Relaxed structures: Ti3MoSi4

Biaxial strain was applied to Ti3MoSi4 in the (001) plane. Positive strain is tensile. Indices refer to the conventional cell of the ordered crystal (Pmmm). The atoms and the rest of the lattice relaxed, so that the only stress is the imposed one.

Ti3MoSi4 (Pmmm), relaxed in r2SCAN (VASP):
{"group": "Pmmm", "cell": {"a": 3.522, "b": 4.351, "c": 7.514}, "sites": [["Mo", "1e", 0, 0.5, 0], ["Si", "2q", 0, 0, 0.2488], ["Si", "2t", 0.5, 0.5, 0.2515], ["Ti", "1b", 0.5, 0, 0], ["Ti", "1d", 0.5, 0, 0.5], ["Ti", "1g", 0, 0.5, 0.5]]}

Ti3MoSi4 (Pmmm), relaxed in SOGGA (VASP):
{"group": "Pmmm", "cell": {"a": 3.482, "b": 4.274, "c": 7.515}, "sites": [["Mo", "1e", 0, 0.5, 0], ["Si", "2q", 0, 0, 0.2492], ["Si", "2t", 0.5, 0.5, 0.2517], ["Ti", "1b", 0.5, 0, 0], ["Ti", "1d", 0.5, 0, 0.5], ["Ti", "1g", 0, 0.5, 0.5]]}

Ti3MoSi4 (Pmmm), -3% biaxial strain in the (001) plane, relaxed in r2SCAN (VASP):
{"group": "Pmmm", "cell": {"a": 3.416, "b": 4.22, "c": 7.762}, "sites": [["Mo", "1e", 0, 0.5, 0], ["Si", "2q", 0, 0, 0.2494], ["Si", "2t", 0.5, 0.5, 0.251], ["Ti", "1b", 0.5, 0, 0], ["Ti", "1d", 0.5, 0, 0.5], ["Ti", "1g", 0, 0.5, 0.5]]}

Ti3MoSi4 (Pmmm), -3% biaxial strain in the (001) plane, relaxed in PBEsol (VASP):
{"group": "Pmmm", "cell": {"a": 3.387, "b": 4.176, "c": 7.77}, "sites": [["Mo", "1e", 0, 0.5, 0], ["Si", "2q", 0, 0, 0.2496], ["Si", "2t", 0.5, 0.5, 0.2513], ["Ti", "1b", 0.5, 0, 0], ["Ti", "1d", 0.5, 0, 0.5], ["Ti", "1g", 0, 0.5, 0.5]]}

Ti3MoSi4 (Pmmm), -3% biaxial strain in the (001) plane, relaxed in SOGGA (VASP):
{"group": "Pmmm", "cell": {"a": 3.377, "b": 4.146, "c": 7.765}, "sites": [["Mo", "1e", 0, 0.5, 0], ["Si", "2q", 0, 0, 0.2496], ["Si", "2t", 0.5, 0.5, 0.2513], ["Ti", "1b", 0.5, 0, 0], ["Ti", "1d", 0.5, 0, 0.5], ["Ti", "1g", 0, 0.5, 0.5]]}

Ti3MoSi4 (Pmmm), -1.5% biaxial strain in the (001) plane, relaxed in r2SCAN (VASP):
{"group": "Pmmm", "cell": {"a": 3.469, "b": 4.286, "c": 7.631}, "sites": [["Mo", "1e", 0, 0.5, 0], ["Si", "2q", 0, 0, 0.2491], ["Si", "2t", 0.5, 0.5, 0.2512], ["Ti", "1b", 0.5, 0, 0], ["Ti", "1d", 0.5, 0, 0.5], ["Ti", "1g", 0, 0.5, 0.5]]}

Ti3MoSi4 (Pmmm), -1.5% biaxial strain in the (001) plane, relaxed in PBEsol (VASP):
{"group": "Pmmm", "cell": {"a": 3.439, "b": 4.24, "c": 7.647}, "sites": [["Mo", "1e", 0, 0.5, 0], ["Si", "2q", 0, 0, 0.2494], ["Si", "2t", 0.5, 0.5, 0.2515], ["Ti", "1b", 0.5, 0, 0], ["Ti", "1d", 0.5, 0, 0.5], ["Ti", "1g", 0, 0.5, 0.5]]}

Ti3MoSi4 (Pmmm), -1.5% biaxial strain in the (001) plane, relaxed in SOGGA (VASP):
{"group": "Pmmm", "cell": {"a": 3.429, "b": 4.21, "c": 7.645}, "sites": [["Mo", "1e", 0, 0.5, 0], ["Si", "2q", 0, 0, 0.2494], ["Si", "2t", 0.5, 0.5, 0.2514], ["Ti", "1b", 0.5, 0, 0], ["Ti", "1d", 0.5, 0, 0.5], ["Ti", "1g", 0, 0.5, 0.5]]}

Ti3MoSi4 (Pmmm), +1.5% biaxial strain in the (001) plane, relaxed in r2SCAN (VASP):
{"group": "Pmmm", "cell": {"a": 3.575, "b": 4.416, "c": 7.408}, "sites": [["Mo", "1e", 0, 0.5, 0], ["Si", "2q", 0, 0, 0.2485], ["Si", "2t", 0.5, 0.5, 0.2519], ["Ti", "1b", 0.5, 0, 0], ["Ti", "1d", 0.5, 0, 0.5], ["Ti", "1g", 0, 0.5, 0.5]]}

Ti3MoSi4 (Pmmm), +1.5% biaxial strain in the (001) plane, relaxed in PBEsol (VASP):
{"group": "Pmmm", "cell": {"a": 3.544, "b": 4.369, "c": 7.403}, "sites": [["Mo", "1e", 0, 0.5, 0], ["Si", "2q", 0, 0, 0.2489], ["Si", "2t", 0.5, 0.5, 0.2521], ["Ti", "1b", 0.5, 0, 0], ["Ti", "1d", 0.5, 0, 0.5], ["Ti", "1g", 0, 0.5, 0.5]]}

Ti3MoSi4 (Pmmm), +1.5% biaxial strain in the (001) plane, relaxed in SOGGA (VASP):
{"group": "Pmmm", "cell": {"a": 3.534, "b": 4.339, "c": 7.402}, "sites": [["Mo", "1e", 0, 0.5, 0], ["Si", "2q", 0, 0, 0.249], ["Si", "2t", 0.5, 0.5, 0.252], ["Ti", "1b", 0.5, 0, 0], ["Ti", "1d", 0.5, 0, 0.5], ["Ti", "1g", 0, 0.5, 0.5]]}

Ti3MoSi4 (Pmmm), +3% biaxial strain in the (001) plane, relaxed in r2SCAN (VASP):
{"group": "Pmmm", "cell": {"a": 3.628, "b": 4.482, "c": 7.314}, "sites": [["Mo", "1e", 0, 0.5, 0], ["Si", "2q", 0, 0, 0.2484], ["Si", "2t", 0.5, 0.5, 0.2523], ["Ti", "1b", 0.5, 0, 0], ["Ti", "1d", 0.5, 0, 0.5], ["Ti", "1g", 0, 0.5, 0.5]]}

Ti3MoSi4 (Pmmm), +3% biaxial strain in the (001) plane, relaxed in PBEsol (VASP):
{"group": "Pmmm", "cell": {"a": 3.596, "b": 4.434, "c": 7.3}, "sites": [["Mo", "1e", 0, 0.5, 0], ["Si", "2q", 0, 0, 0.2487], ["Si", "2t", 0.5, 0.5, 0.2524], ["Ti", "1b", 0.5, 0, 0], ["Ti", "1d", 0.5, 0, 0.5], ["Ti", "1g", 0, 0.5, 0.5]]}

Ti3MoSi4 (Pmmm), +3% biaxial strain in the (001) plane, relaxed in SOGGA (VASP):
{"group": "Pmmm", "cell": {"a": 3.586, "b": 4.403, "c": 7.297}, "sites": [["Mo", "1e", 0, 0.5, 0], ["Si", "2q", 0, 0, 0.2488], ["Si", "2t", 0.5, 0.5, 0.2523], ["Ti", "1b", 0.5, 0, 0], ["Ti", "1d", 0.5, 0, 0.5], ["Ti", "1g", 0, 0.5, 0.5]]}

Ti3MoSi4 (Pmmm), +3% biaxial strain in the (001) plane, other dimensions held, relaxed in r2SCAN (VASP):
{"group": "Pmmm", "cell": {"a": 3.628, "b": 4.482, "c": 7.514}, "sites": [["Mo", "1e", 0, 0.5, 0], ["Si", "2q", 0, 0, 0.248], ["Si", "2t", 0.5, 0.5, 0.2512], ["Ti", "1b", 0.5, 0, 0], ["Ti", "1d", 0.5, 0, 0.5], ["Ti", "1g", 0, 0.5, 0.5]]}

Ti3MoSi4 (Pmmm), +3% biaxial strain in the (001) plane, other dimensions held, relaxed in PBEsol (VASP):
{"group": "Pmmm", "cell": {"a": 3.596, "b": 4.434, "c": 7.516}, "sites": [["Mo", "1e", 0, 0.5, 0], ["Si", "2q", 0, 0, 0.2484], ["Si", "2t", 0.5, 0.5, 0.2513], ["Ti", "1b", 0.5, 0, 0], ["Ti", "1d", 0.5, 0, 0.5], ["Ti", "1g", 0, 0.5, 0.5]]}

Ti3MoSi4 (Pmmm), +3% biaxial strain in the (001) plane, other dimensions held, relaxed in SOGGA (VASP):
{"group": "Pmmm", "cell": {"a": 3.586, "b": 4.403, "c": 7.515}, "sites": [["Mo", "1e", 0, 0.5, 0], ["Si", "2q", 0, 0, 0.2485], ["Si", "2t", 0.5, 0.5, 0.2512], ["Ti", "1b", 0.5, 0, 0], ["Ti", "1d", 0.5, 0, 0.5], ["Ti", "1g", 0, 0.5, 0.5]]}
